Mg6Si3Ge (Amm2)

This crystal was built from Mg3Si2 (P4/mbm) by replacing 25% of the Si by Ge in an ordered pattern.

We optimised the atoms and lattice with plane-wave r2SCAN in VASP, keeping the symmetry. For comparison we relaxed it with the machine-learned potential PET-OMAD-S and TM (VASP).

Computing times, on virtual CPUs of a shared Intel Xeon server
Method | k-points | One run
r2SCAN (VASP) | 5×5×8 | not given
r2SCAN (GPAW) | 5×5×8 | 3 min on 6 CPUs
LAK (VASP) | 5×5×8 | not given
TM (VASP) | 5×5×8 | not given
PET-OMAD-S | n/a | under 1 s on 1 CPU
One run is the wall time to compute the 10-atom cell from scratch, at fixed geometry with those k-points, plus any analysis of its bands, orbitals and charges, which differs between methods.

TM is Tao and Mo's meta-GGA, which comes from an expansion of the density matrix. The density of states is a broadened average over interpolated bands, and can be 20% or more from the value at the Fermi level itself.

The crystal is orthorhombic, Amm2 (No. 38), with a = 4.048 Å, b = 9.716 Å, c = 9.742 Å. Its sites are Mg 4d (0, 0.249, 0.250), 2b (1/2, 0, 0.673), 2b (1/2, 0, 0.323), 4e (1/2, 0.178, 0.003); Ge 2a (0, 0, 0.877); Si 2a (0, 0, 0.123), 4d (0, 0.120, 0.500).

Formation energy (eV/atom): r2SCAN gives −0.078, PET-OMAD-S gives −0.091, TM gives −0.116
Volume per atom (Å³): r2SCAN gives 19.16, PET-OMAD-S gives 19.12, TM gives 18.71
Bulk modulus (GPa): PET-OMAD-S gives 57
Density of states within 0.4 eV of E_F (states/eV per atom): r2SCAN gives 0.26, TM gives 0.28

It has no band gap in r2SCAN.

At 0 K, PET-OMAD-S finds it unstable, with imaginary vibration in a supercell of 80 atoms (down to 32i cm⁻¹).